Computed properties of CrCo3S4 (P-43m)

This crystal was modelled from MnNi3S4 (P-43m) by replacing Mn by Cr, then replacing Ni by Co.

How was it computed?
VASP relaxed the cell in r2SCAN, with PBE PAW potentials (S, Cr, Co), a 450 eV cutoff, Gaussian smearing of 0.1 eV. A copy was also relaxed with PBEsol (VASP) and the machine-learned potential PET-OMat-S.

Computing times, on virtual CPUs of a shared Intel Xeon server
Method | k-points | One run
r2SCAN (VASP) | 8×8×8 | not given
r2SCAN (GPAW) | 8×8×8 | 4.8 min on 2 CPUs
PBEsol (VASP) | 8×8×8 | not given
v2-sregTM (VASP) | 8×8×8 | not given
rSCAN (GPAW) | 8×8×8 | 5.1 min on 2 CPUs
PET-OMat-S | n/a | under 1 s on 1 CPU
PBEsol+DMFT (w2dynamics) | 8×8×8 | not given
One run is the wall time to compute the 8-atom cell from scratch, at fixed geometry with those k-points, plus any analysis of its bands, orbitals and charges, which differs between methods. DMFT's k-points and times are for primitive cells, which can have fewer atoms, and one run covers its bands and all the iterations of its loop.

The properties listed below are for a state with no moment on Co or Cr. The formation energy's elemental references include the S8 molecule. The density of states is a broadened average over interpolated bands, and can be 20% or more from the value at the Fermi level itself. The k-mesh alone can make changes of about 3% in the density of states, so its trend here is hardly resolved. A review of the runs doubts the density of states, as the average over energy may be far from the value at the Fermi level itself, and can even change the other way.

Where are the atoms?
data_CrCo3S4
_symmetry_space_group_name_H-M 'P-43m'
_symmetry_Int_Tables_number 215
_cell_length_a 5.083
_cell_length_b 5.083
_cell_length_c 5.083
_cell_angle_alpha 90
_cell_angle_beta 90
_cell_angle_gamma 90
loop_
_atom_site_label
_atom_site_fract_x
_atom_site_fract_y
_atom_site_fract_z
S1 0.2556 0.2556 0.2556
Cr1 0.5 0.5 0.5
Co1 0 0.5 0.5

What does the calculation predict?
Formation energy (eV/atom): r2SCAN gives −0.442, PBEsol gives −0.549, PET-OMat-S gives −0.503
Volume per atom (Å³): r2SCAN gives 16.41, PBEsol gives 15.99, PET-OMat-S gives 17.01
Bulk modulus (GPa): PBEsol gives 75, PET-OMat-S gives 54
Density of states at E_F (states/eV per atom): r2SCAN gives 0.82, PBEsol gives 0.86

It has no band gap in r2SCAN, and the states at the Fermi level are mainly Co d. The hybrid HSE06 in the program VASP has no result, as it failed a test of convergence. Dynamical mean-field theory (PBEsol+DMFT in w2dynamics; U = 7.3 eV and J = 0.88 eV on Co d; U = 4.5 eV and J = 0.7 eV on Cr d; a static U of 3 eV on S p) describes the paramagnet at 600 K. Such results depend on U and J, and some true Mott insulators stay metals. The paramagnet is a Fermi liquid. It has a mass enhancement of 1.6 and no large unscreened d moment.

What is known of its stability?
At 0 K, PET-OMat-S finds no imaginary vibration in a supercell of 64 atoms.